Crystal record: ScFeAl (Amm2)

The starting structure is Materials Project mp-1219358.

VASP relaxed the atoms and the lattice in PBE, with PBE PAW potentials (Al, Sc_sv, Fe_pv), a 520 eV cutoff, Gaussian smearing of 0.1 eV and 3×6×6 k-points along the computed cell's own vectors. The spins are collinear and spin–orbit coupling is left out, so no moment has an orbital part. An atom's moment is the part within a sphere round it, so the atoms' moments needn't add up to the cell's. In a test, such moments on V to Ni lay typically 0.2 to 0.4 μB from measured ordered moments. In a test, a search of spin orders like the one below ended with antiparallel spins for three in four known antiferromagnets, and with parallel ones for seven in eight ferromagnets.

Computing times, on virtual CPUs of a shared Intel Xeon server
Method | k-points | Work | Runs | Total CPU time
PBE (VASP) | 3×6×6 | 1 cell of 12 atoms, relaxed | 6 | 6.8 h
A total includes any relaxation, mostly from another method's geometry, and further runs for band edges, spin states, other properties or references, whose cells and meshes can differ.

The PBE formation energy is against the pure elements, each relaxed by the same method, and has no fitted corrections. In a test on known compounds, such values lay typically 0.05 eV per atom from measured enthalpies, and over 0.18 in one case of ten. It doesn't show whether the crystal is stable against other compounds.

The crystal is orthorhombic, Amm2 (No. 38), with a = 8.357 Å, b = 5.195 Å, c = 8.837 Å. These and the sites are of the conventional cell, and the computed one has 12 atoms.

Element | Site | Position | Spin moment in PBE (μB)
Al | 4c | 0.2358, 0, 0.9925 | −0.02
Al | 4e | 1/2, 0.2539, 0.0896 | −0.01
Sc | 4c | 0.3014, 0, 1/3 | −0.16
Sc | 4c | 0.1744, 0, 0.6695 | −0.27
Fe | 2b | 1/2, 0, 0.8344 | 1.76
Fe | 4d | 0, 0.2308, 0.4116 | 1.78
Fe | 2a | 0, 0, 0.1725 | 1.90

Property | Method and value
Net spin moment of the 12-atom cell | PBE gives 5.69 μB
Formation energy | PBE gives −0.400 eV/atom
Volume | PBE gives 15.99 Å³ per atom

In PBE the state given has parallel spins, and no gap or one of under 0.1 eV. Its spins started with sizes of 3 μB on Fe. The crystal was first relaxed from a start with parallel spins, and two other patterns of signs were then tried at that geometry. The first state is the one given. The nearest other had antiparallel spins that cancel, and lay 6 meV per atom of Fe above it. So small a difference leaves the true order open. The relaxation kept the symmetry of the atoms and their starting spins. Any distortions of under 0.02 Å were then averaged out.